Monoclinic SrCd5O6 from first principles

This crystal was built from SrCa5O6 (C2/m) by replacing Ca by Cd.

HSE06: hybrid DFT (our DFT code), gave the structure
r2SCAN: meta-GGA DFT (our DFT code), relaxed for itself
MACE-MPA-0+D3(BJ): machine-learned potential, relaxed for itself

Computing times, on virtual CPUs of a shared AMD EPYC server
Method | k-points | One run
HSE06 (our DFT code) | 3×3×3 | 60 s on 1 CPU
r2SCAN (our DFT code) | 6×6×5 | 90 s on 1 CPU
r2SCAN+rVV10 (our DFT code) | 6×6×5 | 41 s on 1 CPU
M05 (VASP) | 3×3×3 | not given
MACE-MPA-0+D3(BJ) | n/a | under 1 s on 1 CPU
One run is the wall time to compute the 12-atom cell from scratch, at fixed geometry with those k-points, plus any analysis of its bands, orbitals and charges, which differs between methods. Semilocal runs correct the energies, forces and stresses of HSE06 (our DFT code) for a coarse k-mesh, and a single run's time leaves them out.

The HSE06 k-mesh is coarse, which can put its gap about 0.05 eV off.

data_SrCd5O6
_symmetry_space_group_name_H-M 'C2/m'
_symmetry_Int_Tables_number 12
_cell_length_a 5.843
_cell_length_b 10.147
_cell_length_c 5.836
_cell_angle_alpha 90
_cell_angle_beta 109.2
_cell_angle_gamma 90
loop_
_atom_site_label
_atom_site_fract_x
_atom_site_fract_y
_atom_site_fract_z
O1 0.2584 0 0.7361
O2 0.2596 0.1738 0.2514
Cd1 0 0.5 0.5
Cd2 0 0.3332 0
Cd3 0 0.1695 0.5
Sr1 0 0 0

Sr has 6 O at 2.47 to 2.49 Å; Cd has 6 O at 2.27 to 2.42 Å.

Band gap (eV): HSE06 gives 1.62, r2SCAN gives 0.84
Formation energy (eV/atom): HSE06 gives −1.331, r2SCAN gives −1.544, MACE-MPA-0+D3(BJ) gives −1.517
Volume per atom (Å³): HSE06 gives 13.61, r2SCAN gives 13.63, MACE-MPA-0+D3(BJ) gives 13.80
Bulk modulus (GPa): MACE-MPA-0+D3(BJ) gives 115
Harmonic-mean electron mass (m_e): r2SCAN gives 0.206
Shear modulus (GPa): MACE-MPA-0+D3(BJ) gives 43

In HSE06 the gap is indirect. M05 typically makes a semiconductor's gap 0.8 eV too wide. The hybrid M05 in the program VASP disagrees on the band gap, giving 2.48 eV. Local-orbital PBEsol in the program CP2K disagrees on the band gap, giving 0.22 eV.

At 0 K, HSE06 finds no imaginary vibration at the zone centre.